Relaxed structures: Ba3Cu2O6

Films of Ba3Cu2O6 with (101) faces were cut to different thicknesses. Each has the bulk's composition, and bare surfaces. Indices refer to the conventional cell of the ordered crystal (I4/mmm). The in-plane lattice was held at the bulk's, and all atoms relaxed.

The (101) surface of Ba3Cu2O6 (I4/mmm), 3.8 Å film, relaxed in PBEsol (VASP):
11
Lattice="3.9173 0 0 -1.9587 10.7664 0 0 0 16.1664" pbc="T T F"
O 0 1.629 6.771
Cu 1.959 1.878 6.962
Ba 1.959 6.202 7.26
O 1.959 3.714 7.355
O 0 8.352 7.537
Ba 1.959 10.063 8.083
O 1.959 1.007 8.629
O 0 5.646 8.812
Ba 0 3.158 8.906
Cu 0 7.482 9.205
O 1.959 7.731 9.395

The (101) surface of Ba3Cu2O6 (I4/mmm), 7.7 Å film, relaxed in PBEsol (VASP):
22
Lattice="3.9173 0 0 -1.9587 10.7664 0 0 0 20.0094" pbc="T T F"
O 0 1.73 6.494
Cu 1.959 2.106 6.622
O 1.959 3.855 7.145
Ba 1.959 6.331 7.485
O 0 8.24 7.76
Ba 1.959 10.162 7.994
O 1.959 1.147 8.55
Ba 0 3.077 8.835
O 0 5.735 9.131
Cu 0 7.751 9.586
O 1.959 8.036 9.663
O 0 0.621 10.347
Cu 1.959 0.906 10.424
O 1.959 2.922 10.878
Ba 1.959 5.58 11.174
O 0 7.509 11.46
Ba 1.959 9.261 12.015
O 1.959 0.417 12.249
Ba 0 2.326 12.524
O 0 4.801 12.864
Cu 0 6.551 13.387
O 1.959 6.926 13.516

The (101) surface of Ba3Cu2O6 (I4/mmm), 11.5 Å film, relaxed in PBEsol (VASP):
33
Lattice="3.9173 0 0 -1.9587 10.7664 0 0 0 23.8525" pbc="T T F"
O 0 1.664 6.504
Cu 1.959 2.063 6.681
O 1.959 3.842 7.126
Ba 1.959 6.318 7.491
O 0 8.245 7.789
Ba 1.959 10.153 7.994
O 1.959 1.158 8.492
Ba 0 3.114 8.845
O 0 5.721 9.159
Cu 0 7.71 9.599
O 1.959 7.945 9.62
O 0 0.73 10.316
Cu 1.959 1.05 10.41
O 1.959 2.992 10.83
Ba 1.959 5.629 11.222
O 0 7.538 11.522
Ba 1.959 9.36 11.926
O 1.959 0.416 12.331
Ba 0 2.324 12.63
O 0 4.962 13.023
Cu 0 6.903 13.443
O 1.959 7.224 13.536
O 0 0.008 14.232
Cu 1.959 0.243 14.254
O 1.959 2.233 14.693
Ba 1.959 4.84 15.007
O 0 6.796 15.361
Ba 1.959 8.567 15.858
O 0 10.475 16.063
Ba 0 1.636 16.361
O 0 4.112 16.727
Cu 0 5.89 17.172
O 1.959 6.289 17.348
